Relaxed structures: MnFeSi

Films of MnFeSi with (10-10) faces were cut to different thicknesses. Each has the bulk's composition, and bare surfaces. Indices refer to the conventional cell of the ordered crystal (P-62m). The in-plane lattice was held at the bulk's, and all atoms relaxed.

The (10-10) surface of MnFeSi (P-62m), 5.5 Å film, spin-polarized, relaxed in PBEsol:
9
Lattice="6.2969 0 0 0 3.0026 0 0 0 17.3154" pbc="T T F"
Mn 4.404 0 6.609
Si 0.022 1.501 6.8
Fe 2.3 1.501 7.167
Mn 0.689 0 8.658
Si 3.092 0 8.658
Fe 4.805 1.501 8.658
Fe 2.3 1.501 10.149
Si 0.022 1.501 10.515
Mn 4.404 0 10.706

The (10-10) surface of MnFeSi (P-62m), 5.5 Å film, spin-polarized, relaxed in r2SCAN:
9
Lattice="6.3895 0 0 0 3.0794 0 0 0 17.3154" pbc="T T F"
Mn 4.478 0 6.584
Si 0.026 1.54 6.771
Fe 2.311 1.54 7.149
Mn 0.719 0 8.658
Si 3.155 0 8.658
Fe 4.858 1.54 8.658
Fe 2.311 1.54 10.167
Si 0.026 1.54 10.545
Mn 4.478 0 10.732

The (10-10) surface of MnFeSi (P-62m), 10.9 Å film, spin-polarized, relaxed in PBEsol:
18
Lattice="6.2969 0 0 0 3.0026 0 0 0 22.7687" pbc="T T F"
Mn 4.412 0 6.594
Si 0.034 1.501 6.789
Fe 2.319 1.501 7.173
Fe 4.813 1.501 8.642
Mn 0.668 0 8.665
Si 3.114 0 8.656
Fe 2.304 1.501 10.117
Si 6.29 1.501 10.468
Mn 4.384 0 10.802
Mn 1.235 0 11.966
Si 3.141 1.501 12.301
Fe 5.452 1.501 12.652
Mn 3.816 0 14.104
Si 6.262 0 14.113
Fe 1.664 1.501 14.126
Fe 5.467 1.501 15.595
Si 3.183 1.501 15.98
Mn 1.263 0 16.175

The (10-10) surface of MnFeSi (P-62m), 10.9 Å film, spin-polarized, relaxed in r2SCAN:
18
Lattice="6.3895 0 0 0 3.0794 0 0 0 22.7687" pbc="T T F"
Mn 4.467 0 6.544
Si 0.025 1.54 6.711
Fe 2.308 1.54 7.116
Mn 0.711 0 8.592
Fe 4.881 1.54 8.606
Si 3.178 0 8.662
Fe 2.328 1.54 10.116
Si 0.008 1.54 10.448
Mn 4.456 0 10.779
Mn 1.262 0 11.99
Si 3.202 1.54 12.321
Fe 5.523 1.54 12.652
Si 6.373 0 14.106
Mn 3.906 0 14.177
Fe 1.686 1.54 14.163
Fe 5.503 1.54 15.653
Si 3.22 1.54 16.058
Mn 1.272 0 16.225

The (10-10) surface of MnFeSi (P-62m), 16.4 Å film, spin-polarized, relaxed in PBEsol:
27
Lattice="6.2969 0 0 0 3.0026 0 0 0 28.222" pbc="T T F"
Mn 4.416 0 6.594
Si 0.038 1.501 6.792
Fe 2.321 1.501 7.172
Fe 4.815 1.501 8.644
Mn 0.668 0 8.672
Si 3.116 0 8.654
Fe 2.308 1.501 10.113
Si 6.288 1.501 10.473
Mn 4.382 0 10.805
Mn 1.243 0 11.956
Si 3.147 1.501 12.295
Fe 5.457 1.501 12.664
Mn 3.802 0 14.111
Si 6.291 0 14.111
Fe 1.665 1.501 14.111
Fe 5.457 1.501 15.558
Si 3.147 1.501 15.927
Mn 1.243 0 16.266
Mn 4.382 0 17.417
Si 6.288 1.501 17.749
Fe 2.308 1.501 18.109
Mn 0.668 0 19.549
Si 3.116 0 19.568
Fe 4.815 1.501 19.578
Fe 2.321 1.501 21.05
Si 0.038 1.501 21.43
Mn 4.416 0 21.628

The (10-10) surface of MnFeSi (P-62m), 16.4 Å film, spin-polarized, relaxed in r2SCAN:
27
Lattice="6.3895 0 0 0 3.0794 0 0 0 28.222" pbc="T T F"
Mn 4.468 0 6.503
Si 0.025 1.54 6.671
Fe 2.309 1.54 7.073
Mn 0.711 0 8.556
Si 3.179 0 8.62
Fe 4.881 1.54 8.568
Fe 2.329 1.54 10.073
Si 0.005 1.54 10.411
Mn 4.461 0 10.735
Mn 1.241 0 11.947
Si 3.196 1.54 12.27
Fe 5.533 1.54 12.626
Si 0 0 14.111
Mn 3.895 0 14.111
Fe 1.714 1.54 14.111
Fe 5.533 1.54 15.596
Si 3.196 1.54 15.952
Mn 1.241 0 16.275
Mn 4.461 0 17.487
Si 0.005 1.54 17.811
Fe 2.329 1.54 18.149
Si 3.179 0 19.602
Mn 0.711 0 19.666
Fe 4.881 1.54 19.654
Fe 2.309 1.54 21.149
Si 0.025 1.54 21.551
Mn 4.468 0 21.719

The (10-10) surface of MnFeSi (P-62m), 21.8 Å film, spin-polarized, relaxed in PBEsol:
36
Lattice="6.2969 0 0 0 3.0026 0 0 0 33.6753" pbc="T T F"
Mn 4.416 0 6.594
Si 0.039 1.501 6.792
Fe 2.322 1.501 7.172
Fe 4.816 1.501 8.644
Mn 0.669 0 8.673
Si 3.117 0 8.653
Fe 2.309 1.501 10.114
Si 6.289 1.501 10.472
Mn 4.383 0 10.804
Mn 1.244 0 11.955
Si 3.148 1.501 12.297
Fe 5.457 1.501 12.663
Mn 3.803 0 14.118
Si 6.293 0 14.108
Fe 1.666 1.501 14.112
Fe 5.461 1.501 15.555
Si 3.145 1.501 15.931
Mn 1.243 0 16.268
Mn 4.391 0 17.407
Si 6.294 1.501 17.744
Fe 2.312 1.501 18.121
Mn 0.655 0 19.557
Si 3.145 0 19.567
Fe 4.814 1.501 19.563
Fe 2.308 1.501 21.012
Si 0 1.501 21.378
Mn 4.393 0 21.721
Mn 1.235 0 22.871
Si 3.14 1.501 23.203
Fe 5.457 1.501 23.561
Mn 3.818 0 25.002
Si 6.266 0 25.022
Fe 1.668 1.501 25.031
Fe 5.47 1.501 26.504
Si 3.187 1.501 26.883
Mn 1.268 0 27.082

The (10-10) surface of MnFeSi (P-62m), 21.8 Å film, spin-polarized, relaxed in r2SCAN:
36
Lattice="6.3895 0 0 0 3.0794 0 0 0 33.6753" pbc="T T F"
Mn 4.467 0 6.462
Si 0.025 1.54 6.63
Fe 2.309 1.54 7.034
Mn 0.71 0 8.515
Fe 4.881 1.54 8.527
Si 3.179 0 8.58
Fe 2.33 1.54 10.034
Si 0.006 1.54 10.371
Mn 4.462 0 10.695
Mn 1.243 0 11.906
Si 3.197 1.54 12.231
Fe 5.533 1.54 12.585
Si 0 0 14.069
Mn 3.894 0 14.075
Fe 1.714 1.54 14.073
Fe 5.533 1.54 15.553
Si 3.193 1.54 15.916
Mn 1.247 0 16.235
Mn 4.441 0 17.44
Si 6.388 1.54 17.759
Fe 2.338 1.54 18.123
Mn 0.699 0 19.6
Si 3.195 0 19.606
Fe 4.909 1.54 19.603
Fe 2.338 1.54 21.09
Si 0.002 1.54 21.444
Mn 4.438 0 21.769
Mn 1.268 0 22.98
Si 3.2 1.54 23.304
Fe 5.525 1.54 23.641
Si 6.373 0 25.095
Fe 1.686 1.54 25.148
Mn 3.905 0 25.161
Fe 5.503 1.54 26.642
Si 3.219 1.54 27.045
Mn 1.272 0 27.213
